Computed properties of Fe3Pt4Al (Pmmm)

The starting structure is a calculated one from the Alexandria database (agm006058202).

Method
Structure relaxed by PBEsol in the program VASP. Also run on that structure: the hybrid HSE06 (our DFT code).

Computing times, on virtual CPUs of a shared AMD EPYC server
Method | k-points | One run
PBEsol (VASP) | 11×10×5 | not given
rMGGAC (VASP) | 11×10×5 | not given
r2SCAN (our DFT code) | 11×10×5 | 94 s on 2 CPUs
HSE06 (our DFT code) | 9×8×4 | 3 min on 8 CPUs
HISS (our DFT code) | 9×8×4 | 96 s on 8 CPUs
PBEsol+DMFT (w2dynamics) | 10×10×4 | not given
One run is the wall time to compute the 8-atom cell from scratch, at fixed geometry with those k-points, plus any analysis of its bands, orbitals and charges, which differs between methods. DMFT's k-points and times are for primitive cells, which can have fewer atoms, and one run covers its bands and all the iterations of its loop.

The anisotropy is the energy with the spins across an axis, as a mean over such directions, less that with them along it. Here that axis is the orthorhombic axis of 7.69 Å. It is the spin-orbit part alone, with no dipolar or shape energy, for a perfectly ordered crystal at 0 K, from the magnetic force theorem on a finer k-mesh than the one listed (in the first method, 18×17×9). In tests on 17 metals, PBEsol gave the measured sign for 16, but came within a factor of two for only 10. HSE06 tends to make a metal's bands too wide and its moments too large, so a GGA is often nearer to measurement. Bulk Fe3Pt4Al was computed with parallel spins. At its relaxed geometry under PBEsol, the lower of two antiparallel starts ends within 15 meV per magnetic atom, so the true order is left open. The k-mesh alone can make changes of about 3% in the density of states, so its trend here is hardly resolved.

Structure
The crystal is orthorhombic (Pmmm). Its primitive cell in POSCAR format:
Fe3Pt4Al
1.0
3.6724 0 0
0 3.85 0
0 0 7.6937
Al Fe Pt
1 3 4
Direct
0 0 0.5
0 0 0
0 0.5 0.2377
0 0.5 0.7623
0.5 0.5 0
0.5 0.5 0.5
0.5 0 0.2486
0.5 0 0.7514

Stability
At 0 K, PBEsol in our DFT code finds no imaginary vibration at the zone centre.

Properties
Method | Formation energy (eV/atom) | Spin moment per atom (μB) | Volume per atom (Å³) | Magnetocrystalline anisotropy (positive for an easy axis), in meV/atom
PBEsol | −0.407 | 1.20 | 13.60 | −0.422
HSE06 | n/a | 1.34 | n/a | n/a

It has no band gap in PBEsol, and the states at the Fermi level are mainly Fe d and Pt d. It has none in HSE06 or HISS either. r2SCAN in our DFT code disagrees on the magnetocrystalline anisotropy (positive for an easy axis), giving 0.094 meV/atom. LDA in our DFT code disagrees on the magnetocrystalline anisotropy (positive for an easy axis), giving −0.602 meV/atom. Dynamical mean-field theory (PBEsol+DMFT in w2dynamics; U = 6.6 eV and J = 0.82 eV on Fe d) describes the paramagnet at 600 K. Such results depend on U and J. The paramagnet is a bad metal, in which d electrons of Fe scatter too strongly to form quasiparticles, so it has no mass enhancement. It has unscreened d moments of up to 2.5 μB.